Computed properties of Ba2IrAl (R3m)

This crystal was modelled from Ba2PtAl (R3m) by replacing Pt by Ir.

The geometry is from r2SCAN (our DFT code, 500 eV cutoff) under symmetry constraints. Values from the hybrid HSE06 (our DFT code), PBEsol (our DFT code) and the machine-learned potential MACE-MPA-0 follow a separate relaxation.

Computing times, on virtual CPUs of a shared AMD EPYC server
Method | k-points | One run
r2SCAN (our DFT code) | 10×10×10 | 2 min on 1 CPU
r2SCAN (VASP) | 10×10×10 | not given
PBEsol (our DFT code) | 10×10×10 | 61 s on 1 CPU
r2SCAN+rVV10 (our DFT code) | 10×10×10 | 2.1 min on 2 CPUs
TASK (VASP) | 10×10×10 | not given
HISS (our DFT code) | 8×8×8 | 65 s on 6 CPUs
HSE06 (our DFT code) | 8×8×8 | 64 s on 6 CPUs
MACE-MPA-0 | n/a | under 1 s on 1 CPU
One run is the wall time to compute the 4-atom cell from scratch, at fixed geometry with those k-points, plus any analysis of its bands, orbitals and charges, which differs between methods.

The Fermi velocity is from interpolated bands, which at times puts it 10 to 20% too low. HSE06 tends to make a metal's bands too wide and its moments too large, so a GGA is often nearer to measurement. The density of states is a broadened average over interpolated bands, and can be 20% or more from the value at the Fermi level itself.

data_Ba2IrAl
_symmetry_space_group_name_H-M 'R3m'
_symmetry_Int_Tables_number 160
_cell_length_a 4.36
_cell_length_b 4.36
_cell_length_c 27.204
_cell_angle_alpha 90
_cell_angle_beta 90
_cell_angle_gamma 120
loop_
_atom_site_label
_atom_site_fract_x
_atom_site_fract_y
_atom_site_fract_z
Al1 0 0 0.7517
Ba1 0 0 0.0014
Ba2 0 0 0.1686
Ir1 0 0 0.4181

At 0 K, MACE-MPA-0 finds no imaginary vibration in a supercell of 64 atoms.

Property | r2SCAN | HSE06 | PBEsol | MACE-MPA-0
Formation energy (eV/atom) | −0.433 | −0.420 | −0.356 | −0.387
Volume per atom (Å³) | 37.33 | 37.30 | 35.16 | 39.34
Bulk modulus (GPa) | n/a | n/a | n/a | 15
Density of states at E_F (states/eV per atom) | 0.99 | 0.82 | 0.98 | n/a
Mean Fermi velocity (10⁵ m/s) | 2.5 | 2.9 | 2.4 | n/a

It has no band gap in r2SCAN. It has none in HISS or HSE06 either.